Computed properties of ScYN2 (R3m)

ScYN2 was built from ScInN2 (R3m; itself made from InN by substitution) by replacing In by Y.

How was it computed?
Quantum ESPRESSO relaxed the cell in PBEsol, with GBRV 1.5 ultrasoft PBEsol pseudopotentials, cutoffs of 50 Ry for the orbitals and 400 Ry for the density, and Gaussian smearing of 0.02 eV. That geometry also served for G0W0@PBE (VASP).

Computing times, on virtual CPUs of a shared server
Method | k-points | One run
PBEsol (Quantum ESPRESSO) | 9×9×9 | 2.5 min on 1 CPU
r2SCAN+rVV10 (VASP) | 9×9×9 | not given
r2SCAN0 (VASP) | 5×5×5 | not given
G0W0@PBE (VASP) | 4×4×4 | not given
One run is the wall time to compute the 4-atom cell from scratch, at fixed geometry with those k-points, plus any analysis of its bands, orbitals and charges, which differs between methods.

The G0W0@PBE gap is rough, as its k-mesh is coarse. A mobility here is the drift mobility that phonons alone allow, with no impurities, defects or alloy disorder; a Hall mobility can be 0.6 to 2 times that. It is from the Boltzmann equation at the PBEsol geometry, with bands fitted to a separate HSE06 run and spin–orbit coupling added. The phonons and couplings are PBE's, but their electric fields are screened by a lower permittivity, from a rule tuned to measured ones. In tests it was 0.7 to 1.1 times the highest measured mobility for the purest crystals (Si, Ge, GaAs and InP), and 0.5 to 3 times it for most others. A change of under about 10% can be numerical. For holes, two kinds of valley lie so close in energy that HSE06's usual error could change the mobility greatly.

What does the calculation predict?
Property | Method and value
Band gap (eV) | PBEsol gives 2.14, G0W0@PBE gives 3.04
Formation energy (eV/atom) | PBEsol gives −1.614
Volume per atom (Å³) | PBEsol gives 15.98
Electron mobility at 300 K (mean over directions), in cm²/(V s) | PBEsol gives 24

In PBEsol the gap is nearly direct; the valence edge is mainly N p; the conduction edge is mainly Y d and Sc d. The hybrid r2SCAN0 in the program VASP disagrees on the band gap, giving 4.33 eV.

What is known of its stability?
At 0 K, PBEsol finds no imaginary vibration at the zone centre.

Where are the atoms?
data_ScYN2
_symmetry_space_group_name_H-M 'R3m'
_symmetry_Int_Tables_number 160
_cell_length_a 3.561
_cell_length_b 3.561
_cell_length_c 17.465
_cell_angle_alpha 90
_cell_angle_beta 90
_cell_angle_gamma 120
loop_
_atom_site_label
_atom_site_fract_x
_atom_site_fract_y
_atom_site_fract_z
N1 0 0 0.1302
N2 0 0 0.6194
Sc1 0 0 0.5008
Y1 0 0 0.9995